Computed properties of Nd2Ru3Fe3Si4 (P2/m)

Nd2Ru3Fe3Si4 was modelled from La2Ru3Fe3Si4 (Pm; itself made from LaRu3Si2 by substitution) by replacing La by Nd.

Method
PBEsol: plane-wave DFT (VASP), gave the structure
PET-OMat-S: machine-learned potential, relaxed for itself

Computing times, on virtual CPUs of a shared Intel Xeon (Granite Rapids) server
Method | k-points | One run
PBEsol (VASP) | 6×4×6 | 8 min on 16 CPUs
PET-OMat-S | n/a | under 1 s on 1 CPU
One run is the wall time to compute the 12-atom cell from scratch, at fixed geometry with those k-points, plus any analysis of its bands, orbitals and charges, which differs between methods.

PBEsol: The 4f electrons are frozen in the core as in Lu3+, so there are no 4f levels or moments; without U the 4f levels lie too near the Fermi level. Bulk Nd2Ru3Fe3Si4 was computed with parallel spins. At its relaxed geometry under PBEsol, one antiparallel start ends about 350 meV per magnetic atom higher, and no other order was tried.

Properties
Property | Method and value
Formation energy (eV/atom) | PBEsol gives −0.571, PET-OMat-S gives −0.557
Spin moment per atom (μB) | PBEsol gives 0.78
Volume per atom (Å³) | PBEsol gives 14.88, PET-OMat-S gives 15.63
Bulk modulus (GPa) | PET-OMat-S gives 143

It has no band gap in PBEsol, and the states at the Fermi level are mainly Nd f and Fe d. PBEsol in our DFT code has no result, as it didn't converge within the allowed steps. RevPBE+U in our DFT code has no result, as it didn't converge within the allowed steps.

Stability
At 0 K, PET-OMat-S finds it unstable, with imaginary vibration in a supercell of 48 atoms (down to 41i cm⁻¹).

Structure
Monoclinic, P2/m (No. 10), with a = 5.172 Å, b = 7.240 Å, c = 5.351 Å, β = 117.0°
Si 4o (0.335, 0.246, 0.651)
Fe 1h (1/2, 1/2, 1/2), 1g (1/2, 0, 1/2), 1c (0, 0, 1/2)
Ru 1d (1/2, 0, 0), 1f (0, 1/2, 1/2), 1e (1/2, 1/2, 0)
Nd 2i (0, 0.251, 0)